Cs2PtCl2Br2 (Pmm2)

The starting structure is a calculated one from the Open Quantum Materials Database.

How was it computed?
Structure relaxed by HSE06 in a DFT program. Relaxed separately: r2SCAN and the machine-learned potential PET-OMat-S.

Computing times, on virtual CPUs of a shared Intel Xeon server
Method | k-points | One run
HSE06 | 5×3×3 | 1.7 min on 2 CPUs
r2SCAN | 6×4×4 | 3.5 min on 1 CPU
r2SCAN+D3(BJ) | 6×4×4 | 2.4 min on 1 CPU
r2SCAN0 | 3×2×2 | 2.9 min on 1 CPU
PET-OMat-S | n/a | under 1 s on 1 CPU
One run is the wall time to compute the 7-atom cell from scratch, at fixed geometry with those k-points, plus any analysis of its bands, orbitals and charges, which differs between methods. Semilocal runs correct the energies, forces and stresses of HSE06 and r2SCAN0 for a coarse k-mesh, and a single run's time leaves them out.

Spin-orbit coupling is left out of the properties listed below, though the crystal holds Pt. The formation energy's elemental references include the Br2 molecule.

Where are the atoms?
The crystal is orthorhombic (Pmm2). Its primitive cell in fractional coordinates:
a, b, c = 4.865, 7.691, 7.688 Å; α, β, γ = 90°, 90°, 90°
Cl 0.5 0.213 0.268
Cl 0.5 0.787 0.268
Br 0.5 0.2247 0.7055
Br 0.5 0.7753 0.7055
Cs 0 0 0.999
Cs 0 0.5 0.463
Pt 0.5 0 0.482

Cs has 4 Br at 3.73 to 3.74 and 4 Cl at 3.59 to 3.61 Å; Pt has 2 Br at 2.44 and 2 Cl at 2.32 Å.

What does the calculation predict?
Band gap (eV): HSE06 gives 3.38, r2SCAN gives 2.18
Formation energy (eV/atom): HSE06 gives −1.472, r2SCAN gives −1.537, PET-OMat-S gives −1.433
Volume per atom (Å³): HSE06 gives 41.09, r2SCAN gives 39.84, PET-OMat-S gives 42.05
Bulk modulus (GPa): HSE06 gives 9, r2SCAN gives 11, PET-OMat-S gives 8

In HSE06 the gap is direct. r2SCAN0 typically makes a semiconductor's gap 0.7 eV too wide. The hybrid r2SCAN0 in a DFT program disagrees on the band gap, giving 4.34 eV.

What is known of its stability?
At 0 K, PBEsol in a DFT program finds no imaginary vibration at the zone centre.